Relaxed structures: Ga4TeSe3

The amount of Si in Ga4TeSe3 was varied, by putting it in place of one Ga atom (site 1 of 4) in cells of 32 and 8 atoms. In each cell the atoms and the lattice relaxed.

Si substituting for Ga (site 1 of 4) in Ga4TeSe3 (P3m1), 6.25% Si, relaxed in PBE+D3(BJ) (GPAW):
{"group": "P3m1", "cell": {"a": 7.747, "c": 15.843}, "sites": [["Ga", "1a", 0, 0, 0.4302], ["Ga", "1a", 0, 0, 0.5841], ["Ga", "1c", "2/3", "1/3", 0.9225], ["Ga", "3d", 0.0021, 0.5011, 0.4295], ["Ga", "3d", 0.0022, 0.5011, 0.5839], ["Ga", "3d", 0.1604, 0.3208, 0.0733], ["Ga", "3d", 0.1634, 0.3267, 0.9192], ["Se", "1a", 0, 0, 0.1524], ["Se", "1a", 0, 0, 0.8432], ["Se", "1b", "1/3", "2/3", 0.6577], ["Se", "3d", 0.3342, 0.1671, 0.6553], ["Se", "3d", 0.501, 0.0019, 0.8518], ["Se", "3d", 0.5058, 0.0116, 0.141], ["Si", "1c", "2/3", "1/3", 0.0772], ["Te", "1b", "1/3", "2/3", 0.3401], ["Te", "3d", 0.3334, 0.1667, 0.3435]]}

Si substituting for Ga (site 1 of 4) in Ga4TeSe3 (P3m1), 25% Si, relaxed in PBE+D3(BJ) (GPAW):
8
Lattice="0 3.3861 1.955 0 -3.3861 1.955 15.5117 0 0" pbc="T T T"
Si 1.244 0 0
Ga 14.332 0 0
Te 5.254 -1.129 1.955
Se 10.19 -1.129 1.955
Se 2.116 1.129 1.955
Ga 6.617 1.129 1.955
Ga 9.065 1.129 1.955
Se 13.229 1.129 1.955
